Relaxed structures: Li2AgTaSe2S2

In Li2AgTaSe2S2, every Ag atom was replaced by Na, Cu or Au. Each began in the structure of Li2AgTaSe2S2, and the atoms and the lattice relaxed within its symmetry.

Li2AgTaSe2S2 (Fmm2), relaxed in HSE06 (our DFT code):
{"group": "Fmm2", "cell": {"a": 8.234, "b": 8.314, "c": 11.222}, "sites": [["Ag", "4a", 0, 0, 0.0106], ["Li", "8b", 0.25, 0.25, 0.2402], ["S", "8d", 0.2248, 0, 0.6241], ["Se", "8c", 0, 0.2316, 0.3778], ["Ta", "4a", 0, 0, 0.5054]]}

Li2AgTaSe2S2 (Fmm2), relaxed in PBEsol (VASP):
{"group": "Fmm2", "cell": {"a": 8.053, "b": 8.169, "c": 11.206}, "sites": [["Ag", "4a", 0, 0, 0.0122], ["Li", "8b", 0.25, 0.25, 0.2392], ["S", "8d", 0.2302, 0, 0.624], ["Se", "8c", 0, 0.2363, 0.3781], ["Ta", "4a", 0, 0, 0.5051]]}

Li2AgTaSe2S2 (Fmm2), relaxed in r2SCAN (our DFT code):
{"group": "Fmm2", "cell": {"a": 8.208, "b": 8.274, "c": 11.207}, "sites": [["Ag", "4a", 0, 0, 0.0122], ["Li", "8b", 0.25, 0.25, 0.2402], ["S", "8d", 0.2263, 0, 0.6237], ["Se", "8c", 0, 0.2334, 0.3775], ["Ta", "4a", 0, 0, 0.505]]}

Li2NaTaSe2S2 (Fmm2), relaxed in PBEsol (VASP):
{"group": "Fmm2", "cell": {"a": 8.832, "b": 8.925, "c": 9.868}, "sites": [["Li", "8b", 0.25, 0.25, 0.2618], ["Na", "4a", 0, 0, 0.9747], ["S", "8c", 0, 0.2097, 0.3662], ["Se", "8d", 0.2222, 0, 0.6364], ["Ta", "4a", 0, 0, 0.4965]]}

Li2NaTaSe2S2 (Fmm2), relaxed in r2SCAN (our DFT code):
{"group": "Fmm2", "cell": {"a": 8.759, "b": 8.875, "c": 10.303}, "sites": [["Li", "8b", 0.25, 0.25, 0.2595], ["Na", "4a", 0, 0, 0.9775], ["S", "8c", 0, 0.2104, 0.3709], ["Se", "8d", 0.2231, 0, 0.6325], ["Ta", "4a", 0, 0, 0.4968]]}

Li2CuTaSe2S2 (Fmm2), relaxed in PBEsol (VASP):
{"group": "Fmm2", "cell": {"a": 7.658, "b": 7.799, "c": 11.494}, "sites": [["Cu", "4a", 0, 0, 0.0123], ["Li", "8b", 0.25, 0.25, 0.2398], ["S", "8d", 0.2472, 0, 0.6173], ["Se", "8c", 0, 0.2486, 0.8843], ["Ta", "4a", 0, 0, 0.5048]]}

Li2CuTaSe2S2 (Fmm2), relaxed in r2SCAN (our DFT code):
{"group": "Fmm2", "cell": {"a": 7.745, "b": 7.866, "c": 11.541}, "sites": [["Cu", "4a", 0, 0, 0.0122], ["Li", "8b", 0.25, 0.25, 0.2404], ["S", "8d", 0.245, 0, 0.6167], ["Se", "8c", 0, 0.2494, 0.3844], ["Ta", "4a", 0, 0, 0.5047]]}

Li2AuTaSe2S2 (Fmm2), relaxed in PBEsol (VASP):
{"group": "Fmm2", "cell": {"a": 7.98, "b": 8.032, "c": 11.354}, "sites": [["Au", "4a", 0, 0, 0.0185], ["Li", "8b", 0.25, 0.25, 0.239], ["S", "8d", 0.232, 0, 0.6222], ["Se", "8c", 0, 0.2403, 0.3778], ["Ta", "4a", 0, 0, 0.5035]]}

Li2AuTaSe2S2 (Fmm2), relaxed in r2SCAN (our DFT code):
{"group": "Fmm2", "cell": {"a": 8.103, "b": 8.117, "c": 11.378}, "sites": [["Au", "4a", 0, 0, 0.0236], ["Li", "8b", 0.25, 0.25, 0.2392], ["S", "8d", 0.2287, 0, 0.6208], ["Se", "8c", 0, 0.2385, 0.3772], ["Ta", "4a", 0, 0, 0.5019]]}

Li2AuTaSe2S2 (Fmm2), held on the lattice of Li2AgTaSe2S2, relaxed in HSE06 (our DFT code):
{"group": "Fmm2", "cell": {"a": 8.233, "b": 8.312, "c": 11.226}, "sites": [["Au", "4a", 0, 0, 0.0172], ["Li", "8b", 0.25, 0.25, 0.2389], ["S", "8d", 0.228, 0, 0.6213], ["Se", "8c", 0, 0.2347, 0.3791], ["Ta", "4a", 0, 0, 0.5041]]}

Li2AuTaSe2S2 (Fmm2), held on the lattice of Li2AgTaSe2S2, relaxed in PBEsol (VASP):
{"group": "Fmm2", "cell": {"a": 8.053, "b": 8.169, "c": 11.206}, "sites": [["Au", "4a", 0, 0, 0.019], ["Li", "8b", 0.25, 0.25, 0.2381], ["S", "8d", 0.2318, 0, 0.6221], ["Se", "8c", 0, 0.2393, 0.3786], ["Ta", "4a", 0, 0, 0.5034]]}

Li2AuTaSe2S2 (Fmm2), held on the lattice of Li2AgTaSe2S2, relaxed in r2SCAN (our DFT code):
{"group": "Fmm2", "cell": {"a": 8.208, "b": 8.274, "c": 11.207}, "sites": [["Au", "4a", 0, 0, 0.0285], ["Li", "8b", 0.25, 0.25, 0.238], ["S", "8d", 0.2281, 0, 0.6199], ["Se", "8c", 0, 0.2372, 0.3775], ["Ta", "4a", 0, 0, 0.5007]]}
